Relaxed structures: GeSi4

In GeSi4, every Ge atom was replaced by C or Sn. Each began in the structure of GeSi4, and the atoms and the lattice relaxed within its symmetry.

GeSi4 (I41/amd), relaxed in r2SCAN (our DFT code):
{"group": "I4_1/amd", "origin": 2, "cell": {"a": 3.878, "c": 27.407}, "sites": [["Ge", "4a", 0, 0.25, 0.875], ["Si", "8e", 0, 0.25, 0.0739], ["Si", "8e", 0, 0.25, 0.2747]]}

GeSi4 (I41/amd), relaxed in PBEsol (our DFT code):
{"group": "I4_1/amd", "origin": 2, "cell": {"a": 3.873, "c": 27.359}, "sites": [["Ge", "4a", 0, 0.25, 0.875], ["Si", "8e", 0, 0.25, 0.0738], ["Si", "8e", 0, 0.25, 0.2747]]}

GeSi4 (I41/amd), relaxed in LDA (VASP):
{"group": "I4_1/amd", "origin": 2, "cell": {"a": 3.854, "c": 27.226}, "sites": [["Ge", "4a", 0, 0.25, 0.875], ["Si", "8e", 0, 0.25, 0.0739], ["Si", "8e", 0, 0.25, 0.2747]]}

GeSi4 (I41/amd), relaxed in r2SCAN+SOC (our DFT code):
{"group": "I4_1/amd", "origin": 2, "cell": {"a": 3.878, "c": 27.406}, "sites": [["Ge", "4a", 0, 0.25, 0.875], ["Si", "8e", 0, 0.25, 0.0739], ["Si", "8e", 0, 0.25, 0.2747]]}

CSi4 (I41/amd), relaxed in r2SCAN (our DFT code):
{"group": "I4_1/amd", "origin": 2, "cell": {"a": 3.521, "c": 25.422}, "sites": [["C", "4a", 0, 0.25, 0.875], ["Si", "8e", 0, 0.25, 0.0856], ["Si", "8e", 0, 0.25, 0.2781]]}

CSi4 (I41/amd), relaxed in PBEsol (our DFT code):
{"group": "I4_1/amd", "origin": 2, "cell": {"a": 3.506, "c": 25.389}, "sites": [["C", "4b", 0, 0.25, 0.375], ["Si", "8e", 0, 0.25, 0.1636], ["Si", "8e", 0, 0.25, 0.7782]]}

CSi4 (I41/amd), relaxed in LDA (VASP):
{"group": "I4_1/amd", "origin": 2, "cell": {"a": 3.492, "c": 25.299}, "sites": [["C", "4a", 0, 0.25, 0.875], ["Si", "8e", 0, 0.25, 0.0863], ["Si", "8e", 0, 0.25, 0.2782]]}

CSi4 (I41/amd), relaxed in r2SCAN+SOC (our DFT code):
{"group": "I4_1/amd", "origin": 2, "cell": {"a": 3.521, "c": 25.419}, "sites": [["C", "4a", 0, 0.25, 0.875], ["Si", "8e", 0, 0.25, 0.0856], ["Si", "8e", 0, 0.25, 0.2781]]}

CSi4 (I41/amd), relaxed in HSE06 (our DFT code):
{"group": "I4_1/amd", "origin": 2, "cell": {"a": 3.515, "c": 25.398}, "sites": [["C", "4b", 0, 0.25, 0.375], ["Si", "8e", 0, 0.25, 0.1644], ["Si", "8e", 0, 0.25, 0.7782]]}

SnSi4 (I41/amd), relaxed in r2SCAN (our DFT code):
{"group": "I4_1/amd", "origin": 2, "cell": {"a": 3.997, "c": 28.478}, "sites": [["Si", "8e", 0, 0.25, 0.0691], ["Si", "8e", 0, 0.25, 0.2733], ["Sn", "4a", 0, 0.25, 0.875]]}

SnSi4 (I41/amd), relaxed in PBEsol (our DFT code):
{"group": "I4_1/amd", "origin": 2, "cell": {"a": 3.988, "c": 28.374}, "sites": [["Si", "8e", 0, 0.25, 0.069], ["Si", "8e", 0, 0.25, 0.2732], ["Sn", "4a", 0, 0.25, 0.875]]}

SnSi4 (I41/amd), relaxed in LDA (VASP):
{"group": "I4_1/amd", "origin": 2, "cell": {"a": 3.969, "c": 28.224}, "sites": [["Si", "8e", 0, 0.25, 0.0691], ["Si", "8e", 0, 0.25, 0.2733], ["Sn", "4a", 0, 0.25, 0.875]]}

SnSi4 (I41/amd), relaxed in r2SCAN+SOC (our DFT code):
{"group": "I4_1/amd", "origin": 2, "cell": {"a": 3.996, "c": 28.475}, "sites": [["Si", "8e", 0, 0.25, 0.0691], ["Si", "8e", 0, 0.25, 0.2733], ["Sn", "4a", 0, 0.25, 0.875]]}

SnSi4 (I41/amd), relaxed in HSE06 (our DFT code):
{"group": "I4_1/amd", "origin": 2, "cell": {"a": 3.992, "c": 28.442}, "sites": [["Si", "8e", 0, 0.25, 0.0691], ["Si", "8e", 0, 0.25, 0.2733], ["Sn", "4a", 0, 0.25, 0.875]]}

SnSi4 (I41/amd), held on the lattice of GeSi4, relaxed in r2SCAN (our DFT code):
{"group": "I4_1/amd", "origin": 2, "cell": {"a": 3.881, "c": 27.373}, "sites": [["Si", "8e", 0, 0.25, 0.0687], ["Si", "8e", 0, 0.25, 0.2732], ["Sn", "4a", 0, 0.25, 0.875]]}

SnSi4 (I41/amd), held on the lattice of GeSi4, relaxed in PBEsol (our DFT code):
{"group": "I4_1/amd", "origin": 2, "cell": {"a": 3.876, "c": 27.313}, "sites": [["Si", "8e", 0, 0.25, 0.0686], ["Si", "8e", 0, 0.25, 0.2732], ["Sn", "4a", 0, 0.25, 0.875]]}

SnSi4 (I41/amd), held on the lattice of GeSi4, relaxed in LDA (VASP):
{"group": "I4_1/amd", "origin": 2, "cell": {"a": 3.858, "c": 27.181}, "sites": [["Si", "8e", 0, 0.25, 0.1812], ["Si", "8e", 0, 0.25, 0.7732], ["Sn", "4b", 0, 0.25, 0.375]]}

SnSi4 (I41/amd), held on the lattice of GeSi4, relaxed in r2SCAN+SOC (our DFT code):
{"group": "I4_1/amd", "origin": 2, "cell": {"a": 3.881, "c": 27.373}, "sites": [["Si", "8e", 0, 0.25, 0.0688], ["Si", "8e", 0, 0.25, 0.2732], ["Sn", "4a", 0, 0.25, 0.875]]}

SnSi4 (I41/amd), held on the lattice of GeSi4, relaxed in HSE06 (our DFT code):
{"group": "I4_1/amd", "origin": 2, "cell": {"a": 3.88, "c": 27.374}, "sites": [["Si", "8e", 0, 0.25, 0.0688], ["Si", "8e", 0, 0.25, 0.2732], ["Sn", "4a", 0, 0.25, 0.875]]}
